CdSnMgO3 (P4mm)

CdSnMgO3 was derived from CdSnZnO3 (P4mm; itself made from SnO by substitution) by replacing Zn by Mg.

We optimised the atoms and lattice with plane-wave PBE+D3(BJ) in VASP, keeping the symmetry. We then ran the hybrid HSE06@PBE (GPAW) and r2SCAN (VASP) on the result.

Computing times, on virtual CPUs of a shared server
Method | k-points | One run
PBE+D3(BJ) (VASP) | 9×9×3 | not given
r2SCAN (VASP) | 9×9×3 | not given
HSE06@PBE (GPAW) | 5×5×2 | 4.6 min on 6 CPUs
One run is the wall time to compute the 12-atom cell from scratch, at fixed geometry with those k-points, plus any analysis of its bands, orbitals and charges, which differs between methods.

A machine-learned potential finds that this structure, once disturbed, distorts and gains at least 141 meV per atom. In PBE+D3(BJ), the valence edge lies off the points of symmetry and was only roughly located, which at times puts the hole mass 10% or more off.

data_CdSnMgO3
_symmetry_space_group_name_H-M 'P4mm'
_symmetry_Int_Tables_number 99
_cell_length_a 3.964
_cell_length_b 3.964
_cell_length_c 10.786
_cell_angle_alpha 90
_cell_angle_beta 90
_cell_angle_gamma 90
loop_
_atom_site_label
_atom_site_fract_x
_atom_site_fract_y
_atom_site_fract_z
O1 0 0.5 0.9479
O2 0 0.5 0.3576
O3 0 0.5 0.6446
Mg1 0.5 0.5 0.6168
Mg2 0.5 0.5 0.9361
Cd1 0 0 0.4633
Cd2 0 0 0.752
Sn1 0 0 0.0635
Sn2 0.5 0.5 0.2682

Mg has 4 O at 1.99 to 2.00 Å; Cd has 4 O at 2.29 to 2.30 Å; Sn has 4 O at 2.20 to 2.34 Å.

Property | Method and value
Band gap (eV) | PBE+D3(BJ) gives 0.86, HSE06@PBE gives 1.35, r2SCAN gives 1.04
Formation energy (eV/atom) | PBE+D3(BJ) gives −1.498
Volume per atom (Å³) | PBE+D3(BJ) gives 14.12
Harmonic-mean electron mass (m_e) | PBE+D3(BJ) gives 0.393, r2SCAN gives 0.381
Harmonic-mean hole mass (m_e) | PBE+D3(BJ) gives 0.67, r2SCAN gives 0.67

In PBE+D3(BJ) the gap is indirect; the valence edge is mainly O p and Sn s.